Computed properties of CaCuAs (P4/nmm)

This crystal was built from CaCuAs (P63/mmc) by relaxing it anew from a structure of space group P4/nmm.

We optimised the atoms and lattice with plane-wave r2SCAN in VASP, keeping the symmetry. We then ran the hybrid HSE06 (VASP) on the result. For comparison we relaxed it with PBEsol (VASP) and the machine-learned potential PET-MAD-S 1.6.

Computing times, on virtual CPUs of a shared Intel Xeon server
Method | k-points | One run
r2SCAN (VASP) | 10×10×6 | not given
r2SCAN (GPAW) | 10×10×6 | 4.4 min on 6 CPUs
PBEsol (VASP) | 10×10×6 | not given
rMS-RPBEl (VASP) | 10×10×6 | not given
SCAN (VASP) | 10×10×6 | not given
HSE06 (VASP) | 6×6×3 | not given
PET-MAD-S 1.6 | n/a | under 1 s on 1 CPU
One run is the wall time to compute the 6-atom cell from scratch, at fixed geometry with those k-points, plus any analysis of its bands, orbitals and charges, which differs between methods.

The density of states is a broadened average over interpolated bands, and can be 20% or more from the value at the Fermi level itself.

The crystal is tetragonal, P4/nmm (No. 129, origin choice 1), with a = 4.166 Å, c = 6.729 Å. Its sites are Ca 2c (1/2, 0, 0.318); Cu 2a (0, 0, 0); As 2c (0, 1/2, 0.224).

Property | Method and value
Band gap (eV) | r2SCAN gives 0.03, HSE06 gives 0.42, PBEsol gives 0.00
Formation energy (eV/atom) | r2SCAN gives −0.857, PBEsol gives −0.761, PET-MAD-S 1.6 gives −0.868
Volume per atom (Å³) | r2SCAN gives 19.46, PBEsol gives 18.90, PET-MAD-S 1.6 gives 19.41
Bulk modulus (GPa) | PET-MAD-S 1.6 gives 61
Density of states at E_F (states/eV per atom) | PBEsol gives 0.11

The r2SCAN gap is so narrow that the bands may be crossed or inverted.

A sample of this composition has been made, with a cell that fits P63/mmc (Quinn et al., 2023).

At 0 K, PET-MAD-S 1.6 finds no imaginary vibration in a supercell of 48 atoms. In r2SCAN another structure, of space group P63/mmc, lies 94 meV/atom lower.